Relaxed structures: Pb2CO3Br2

In Pb2CO3Br2, one Br atom in 8 (13-fold site) was replaced by Cl, Se or Te. All runs used one cell of 32 atoms, in which the atoms and the lattice relaxed.

Pb2CO3Br2 (P4/mbm), relaxed in PBEsol (VASP):
{"group": "P4/mbm", "cell": {"a": 8.277, "c": 9.056}, "sites": [["Br", "4e", 0, 0, 0.2397], ["Br", "4h", 0.149, 0.351, 0.5], ["C", "4g", 0.1768, 0.3232, 0], ["O", "4g", 0.2112, 0.7112, 0], ["O", "8k", 0.1269, 0.3731, 0.1268], ["Pb", "8k", 0.1617, 0.6617, 0.2537]]}

Cl substituting for Br (13-fold site) in Pb2CO3Br2 (P4/mbm), 1 in 8, relaxed in PBEsol (VASP):
{"group": "Amm2", "cell": {"a": 8.995, "b": 11.717, "c": 11.668}, "sites": [["Br", "2b", 0.5, 0, 0.1445], ["Br", "4e", 0.5, 0.1484, 0.5008], ["Br", "8f", 0.2421, 0.2499, 0.7492], ["C", "2a", 0, 0, 0.1756], ["C", "2a", 0, 0, 0.8216], ["C", "4d", 0, 0.1766, 0.4996], ["Cl", "2b", 0.5, 0, 0.8469], ["O", "2a", 0, 0, 0.2881], ["O", "2a", 0, 0, 0.7096], ["O", "4c", 0.1276, 0, 0.1256], ["O", "4c", 0.1277, 0, 0.8721], ["O", "4d", 0, 0.2113, 0.0028], ["O", "8f", 0.1277, 0.1269, 0.4984], ["Pb", "4c", 0.2531, 0, 0.3417], ["Pb", "4c", 0.2599, 0, 0.6676], ["Pb", "8f", 0.2549, 0.1613, 0.0007]]}

Se substituting for Br (13-fold site) in Pb2CO3Br2 (P4/mbm), 1 in 8, spin-polarized, relaxed in PBEsol (VASP):
{"group": "Amm2", "cell": {"a": 8.985, "b": 11.737, "c": 11.689}, "sites": [["Br", "2b", 0.5, 0, 0.1474], ["Br", "4e", 0.5, 0.1478, 0.5031], ["Br", "8f", 0.244, 0.2489, 0.7495], ["C", "2a", 0, 0, 0.1728], ["C", "2a", 0, 0, 0.82], ["C", "4d", 0, 0.1771, 0.4965], ["O", "2a", 0, 0, 0.2854], ["O", "2a", 0, 0, 0.7083], ["O", "4c", 0.1276, 0, 0.8707], ["O", "4c", 0.1278, 0, 0.1232], ["O", "4d", 0, 0.2109, 0.0015], ["O", "8f", 0.1277, 0.1275, 0.4946], ["Pb", "4c", 0.2499, 0, 0.3456], ["Pb", "4c", 0.265, 0, 0.6739], ["Pb", "8f", 0.2564, 0.1608, 0.9998], ["Se", "2b", 0.5, 0, 0.861]]}

Te substituting for Br (13-fold site) in Pb2CO3Br2 (P4/mbm), 1 in 8, spin-polarized, relaxed in PBEsol (VASP):
{"group": "Amm2", "cell": {"a": 9.103, "b": 11.73, "c": 11.725}, "sites": [["Br", "2b", 0.5, 0, 0.153], ["Br", "4e", 0.5, 0.149, 0.5015], ["Br", "8f", 0.2405, 0.2493, 0.751], ["C", "2a", 0, 0, 0.1754], ["C", "2a", 0, 0, 0.823], ["C", "4d", 0, 0.1762, 0.4975], ["O", "2a", 0, 0, 0.2876], ["O", "2a", 0, 0, 0.7108], ["O", "4c", 0.1259, 0, 0.8727], ["O", "4c", 0.1263, 0, 0.1259], ["O", "4d", 0, 0.2119, 0.9972], ["O", "8f", 0.126, 0.1261, 0.4978], ["Pb", "4c", 0.2508, 0, 0.3403], ["Pb", "4c", 0.2535, 0, 0.6626], ["Pb", "8f", 0.2534, 0.162, 0.9997], ["Te", "2b", 0.5, 0, 0.8611]]}
